Relaxed structures: SrPt4P6

In SrPt4P6, one P atom in 24 (site 3 of 3) was replaced by Si or As. All runs used one cell of 44 atoms, in which the atoms and the lattice relaxed.

SrPt4P6 (C2/c), relaxed in r2SCAN+SOC:
{"group": "C2/c", "cell": {"a": 8.292, "b": 8.01, "c": 11.486, "beta": 90.65}, "sites": [["P", "8f", 0.1096, 0.4796, 0.6947], ["P", "8f", 0.1374, 0.2461, 0.9488], ["P", "8f", 0.2495, 0.3651, 0.4469], ["Pt", "4a", 0, 0, 0], ["Pt", "4b", 0, 0.5, 0], ["Pt", "8f", 0.2144, 0.2076, 0.7502], ["Sr", "4e", 0, 0.0997, 0.25]]}

Si substituting for P (site 3 of 3) in SrPt4P6 (C2/c), 1 in 24, relaxed in r2SCAN:
44
Lattice="-0.0033 8.0007 0.0009 -8.3375 0.0033 0.0027 4.0344 4 11.5023" pbc="T T T"
Pt -4.166 3.997 0.003
Pt -4.171 8 0.008
P -1.143 6.027 0.542
P -5.322 2.031 0.603
P -2.087 2.922 0.607
P -6.261 6.923 0.611
P -7.465 4.175 2.247
P -3.291 8.168 2.249
Pt -1.834 6.352 2.836
Pt -6 2.348 2.88
Pt -2.414 2.35 2.879
Sr -4.204 4.813 2.892
Pt -6.587 6.349 2.881
Sr -0.047 8.798 2.889
P -0.966 4.187 3.517
P -5.126 8.175 3.522
P -6.321 2.932 5.143
Si -2.136 6.937 5.139
P -3.082 2.02 5.16
P 1.077 6.038 5.166
Pt -4.247 3.993 5.756
Pt -0.071 3.995 5.757
Pt -4.247 8.009 5.756
Pt -0.05 8.019 5.753
P -5.397 5.977 6.341
P -1.23 9.961 6.336
P -2.167 5.059 6.385
P 2.01 9.116 6.382
P 0.811 3.834 7.994
P -3.343 7.818 7.978
Sr -4.259 3.197 8.614
Pt 2.274 5.656 8.625
Sr -0.103 7.199 8.608
Pt -1.892 9.65 8.625
Pt 1.689 9.672 8.638
Pt -2.476 5.642 8.657
P -1.017 3.826 9.271
P 3.157 7.83 9.253
P 1.955 5.077 10.896
P -3.14 5.973 10.928
P -2.209 9.076 10.895
P 1.016 9.968 10.917
Pt -4.299 4.005 11.497
Pt -4.299 7.999 11.496

Si substituting for P (site 3 of 3) in SrPt4P6 (C2/c), 1 in 24, relaxed in PBEsol:
44
Lattice="-0.0047 7.9605 0.0035 -8.2822 0.0049 0.0101 3.9967 3.9828 11.4195" pbc="T T T"
Pt -4.139 3.976 0.009
Pt -4.144 7.959 0.015
P -1.129 5.993 0.543
P -5.277 2.018 0.605
P -2.078 2.917 0.602
P -6.226 6.9 0.611
P -7.407 4.164 2.236
P -3.26 8.138 2.237
Pt -1.787 6.34 2.813
Pt -5.932 2.358 2.864
Pt -2.428 2.359 2.863
Sr -4.175 4.845 2.875
Pt -6.574 6.338 2.869
Sr -0.049 8.808 2.875
P -0.972 4.176 3.498
P -5.105 8.142 3.508
P -3.077 2.013 5.127
P -6.283 2.934 5.115
P 1.053 6.01 5.13
Si -2.132 6.916 5.107
Pt -4.224 3.978 5.72
Pt -0.077 3.978 5.718
Pt -4.231 7.975 5.725
Pt -0.05 7.984 5.719
P -2.16 5.026 6.34
P -5.359 5.951 6.305
P 1.99 9.062 6.335
P -1.221 9.915 6.299
P 0.807 3.807 7.936
P -3.321 7.772 7.925
Sr -4.241 3.135 8.558
Pt -2.496 5.598 8.601
Pt 2.274 5.61 8.564
Sr -0.113 7.117 8.552
Pt -1.866 9.586 8.569
Pt 1.64 9.606 8.58
P -1.031 3.799 9.21
P 3.114 7.783 9.191
P 1.935 5.041 10.823
P -2.203 9.022 10.828
P 0.987 9.922 10.84
P -3.139 5.947 10.855
Pt -4.282 3.988 11.422
Pt -4.282 7.961 11.423

Si substituting for P (site 3 of 3) in SrPt4P6 (C2/c), 1 in 24, relaxed in r2SCAN+SOC:
44
Lattice="-0.0029 7.9954 0.0008 -8.3293 0.003 0.0035 4.0295 3.9974 11.4919" pbc="T T T"
Pt -4.163 3.995 0.004
Pt -4.166 7.994 0.009
P -1.141 6.024 0.542
P -5.315 2.03 0.602
P -2.086 2.921 0.608
P -6.256 6.919 0.612
P -7.456 4.169 2.246
P -3.284 8.16 2.247
Pt -1.824 6.348 2.832
Pt -5.988 2.346 2.878
Pt -2.416 2.349 2.877
Sr -4.198 4.815 2.89
Pt -6.585 6.344 2.88
Sr -0.046 8.797 2.886
P -0.966 4.182 3.514
P -5.121 8.166 3.519
P -6.314 2.93 5.139
Si -2.134 6.933 5.133
P -3.081 2.019 5.156
P 1.075 6.036 5.162
Pt -0.048 8.014 5.749
Pt -4.243 3.99 5.751
Pt -0.072 3.992 5.752
Pt -4.244 8.004 5.752
P -5.39 5.971 6.336
P -1.227 9.953 6.331
P -2.166 5.056 6.38
P 2.007 9.108 6.376
P 0.811 3.834 7.987
P -3.339 7.815 7.971
Sr -4.257 3.189 8.608
Pt 2.275 5.652 8.617
Sr -0.105 7.189 8.601
Pt -1.886 9.644 8.617
Pt 1.682 9.665 8.63
Pt -2.48 5.638 8.65
P 3.151 7.827 9.245
P -1.019 3.825 9.263
P 1.954 5.073 10.885
P -3.14 5.968 10.919
P -2.207 9.069 10.885
P 1.012 9.96 10.906
Pt -4.296 4.002 11.487
Pt -4.296 7.994 11.487

As substituting for P (site 3 of 3) in SrPt4P6 (C2/c), 1 in 24, relaxed in r2SCAN:
44
Lattice="-0.0021 8.0205 0.012 -8.3222 0.0022 0.0042 4.0254 4.0263 11.5247" pbc="T T T"
Pt -4.165 4.006 0.01
Pt -4.168 8.019 0.013
P -5.315 2.034 0.598
P -2.084 2.924 0.615
P -1.151 6.039 0.561
P -6.248 6.937 0.623
P -7.438 4.179 2.25
P -3.28 8.184 2.247
Pt -1.815 6.338 2.813
Pt -5.985 2.35 2.882
Pt -2.404 2.344 2.885
Sr -4.197 4.805 2.89
Pt -6.567 6.361 2.895
Sr -0.035 8.812 2.891
P -0.949 4.177 3.513
P -5.115 8.194 3.532
P -6.306 2.956 5.148
P -3.078 2.051 5.176
P 1.091 6.068 5.185
As -2.146 6.954 5.152
Pt -4.226 4.023 5.775
Pt -0.068 4.023 5.77
Pt -4.266 8.06 5.791
Pt -0.013 8.067 5.792
P -2.15 5.044 6.425
P -5.383 6.002 6.37
P 2.02 9.146 6.396
P -1.216 10.008 6.371
P 0.812 3.862 8.011
P -3.355 7.87 8.023
Pt 2.265 5.689 8.649
Sr -4.267 3.222 8.65
Pt -2.478 5.678 8.669
Sr -0.109 7.236 8.657
Pt -1.894 9.7 8.656
Pt 1.678 9.706 8.658
P -1.02 3.856 9.289
P 3.135 7.869 9.289
P 1.944 5.106 10.917
P -2.216 9.116 10.925
P 1.005 10.006 10.938
P -3.146 6 10.95
Pt -4.299 8.034 11.53
Pt -4.3 12.046 11.534

As substituting for P (site 3 of 3) in SrPt4P6 (C2/c), 1 in 24, relaxed in PBEsol:
44
Lattice="-0.0026 7.9757 0.015 -8.2732 0.0027 0.0102 3.9932 4.0081 11.4447" pbc="T T T"
Pt -4.14 3.983 0.016
Pt -4.144 7.974 0.02
P -5.276 2.02 0.601
P -2.075 2.919 0.612
P -1.137 6.003 0.559
P -6.216 6.909 0.623
P -7.387 4.167 2.238
P -3.253 8.149 2.235
Pt -1.784 6.319 2.794
Pt -2.414 2.348 2.869
Pt -5.93 2.354 2.866
Sr -4.175 4.821 2.873
Pt -6.553 6.343 2.882
Sr -0.038 8.804 2.876
P -0.955 4.164 3.494
P -5.098 8.159 3.518
P -3.072 2.041 5.141
P -6.27 2.956 5.118
P 1.072 6.036 5.148
As -2.134 6.926 5.123
Pt -4.206 4.004 5.739
Pt -0.071 4.004 5.731
Pt -4.247 8.019 5.759
Pt -0.014 8.026 5.758
P -5.348 5.972 6.335
P -1.206 9.956 6.334
P -2.145 5.004 6.385
P 2.002 9.091 6.354
P 0.81 3.835 7.954
P -3.333 7.819 7.972
Sr -4.247 3.166 8.595
Pt -2.493 5.637 8.615
Pt 2.267 5.644 8.59
Sr -0.115 7.157 8.603
Pt -1.868 9.631 8.601
Pt 1.639 9.64 8.603
P -1.031 3.828 9.231
P 3.099 7.818 9.23
P 1.928 5.07 10.846
P -3.144 5.973 10.878
P -2.208 9.058 10.858
P 0.981 9.956 10.865
Pt -4.28 4.008 11.447
Pt -4.282 7.994 11.457

As substituting for P (site 3 of 3) in SrPt4P6 (C2/c), 1 in 24, relaxed in r2SCAN+SOC:
44
Lattice="-0.0022 8.0135 0.0118 -8.3168 0.0023 0.0043 4.0227 4.0225 11.5148" pbc="T T T"
Pt -4.162 4.003 0.01
Pt -4.165 8.012 0.013
P -5.311 2.033 0.598
P -2.083 2.923 0.616
P -1.149 6.034 0.561
P -6.245 6.931 0.623
P -7.431 4.174 2.248
P -3.277 8.175 2.245
Pt -1.812 6.332 2.81
Pt -5.979 2.347 2.879
Pt -2.405 2.341 2.883
Sr -4.195 4.801 2.887
Pt -6.565 6.355 2.892
Sr -0.035 8.806 2.888
P -0.95 4.172 3.51
P -5.114 8.185 3.529
P -6.301 2.954 5.143
As -2.144 6.949 5.146
P -3.077 2.05 5.172
P 1.089 6.063 5.18
Pt -4.224 4.02 5.77
Pt -0.068 4.02 5.765
Pt -4.263 8.053 5.786
Pt -0.012 8.06 5.787
P -2.15 5.04 6.421
P -5.378 5.996 6.365
P 2.017 9.137 6.391
P -1.214 9.998 6.365
P 0.813 3.86 8.005
P -3.352 7.865 8.017
Sr -4.264 3.219 8.643
Pt 2.266 5.684 8.641
Sr -0.109 7.228 8.65
Pt -1.891 9.691 8.648
Pt -2.479 5.675 8.662
Pt 1.675 9.698 8.651
P -1.021 3.854 9.281
P 3.131 7.863 9.281
P 1.944 5.101 10.907
P -3.146 5.995 10.941
P -2.214 9.107 10.915
P 1.003 9.997 10.928
Pt -4.295 4.022 11.513
Pt -4.296 8.027 11.52
